Computed properties of SrCu2GeSi (I4mm)

This crystal was built from SrAg2GeSi (I4mm) by replacing Ag by Cu.

The geometry is from r2SCAN (our DFT code, 500 eV cutoff) under symmetry constraints. Values from PBEsol (our DFT code) follow a separate relaxation.

Computing times, on virtual CPUs of a shared AMD EPYC server
Method | k-points | One run
r2SCAN (our DFT code) | 9×9×9 | 57 s on 1 CPU
PBEsol (our DFT code) | 9×9×9 | 25 s on 1 CPU
MS-PBEl (VASP) | 9×9×9 | not given
r2SCAN+D3(BJ) (GPAW) | 9×9×9 | not given
HSE06 (our DFT code) | 7×7×7 | 50 s on 4 CPUs
HISS (our DFT code) | 7×7×7 | 56 s on 4 CPUs
One run is the wall time to compute the 5-atom cell from scratch, at fixed geometry with those k-points, plus any analysis of its bands, orbitals and charges, which differs between methods.

The plasma energy is the unscreened one, from the bands' slopes on the Fermi surface, which was sampled on a fine grid of its own, and not on the k-mesh. It is not the plasmon's energy, which is shifted by transitions between bands. Among metals that have been measured, Drude fits to optical data mostly come within 10% of such values for simple and noble metals. They are up to about 40% lower for transition metals and their compounds, and lower still for strongly correlated ones. The mean over directions is a root mean square. The resistivity is only the part that phonons cause in a perfect, ordered crystal, by the Boltzmann equation with harmonic phonons and no thermal expansion. In tests, half of 74 compounds measured 1.1 to 2 times r2SCAN's value, or 1.2 to 2.1 times PBEsol's, in part from their defects. A quarter measured more, carbides often several times as much, and a few about a third less than was computed. The mean over directions is the inverse of the mean conductivity, and is near a polycrystal's value.

The crystal is tetragonal, I4mm (No. 107), with a = 4.202 Å, c = 10.086 Å. Its sites are Si 2a (0, 0, 0.3709); Ge 2a (0, 0, 0.6220); Sr 2a (0, 0, 0.0000); Cu 4b (0, 1/2, 0.2536).

Property | r2SCAN | PBEsol
Formation energy (eV/atom) | −0.392 | −0.407
Volume per atom (Å³) | 17.81 | 17.37
Resistivity from phonons at 300 K (mean over directions), in μΩ cm | 10.5 | 10.0
Drude plasma energy (mean over directions), in eV | 5.85 | 5.85

It has no band gap in r2SCAN. It has none in HSE06 or HISS either.

At 0 K, r2SCAN finds no imaginary vibration in a supercell of 135 atoms.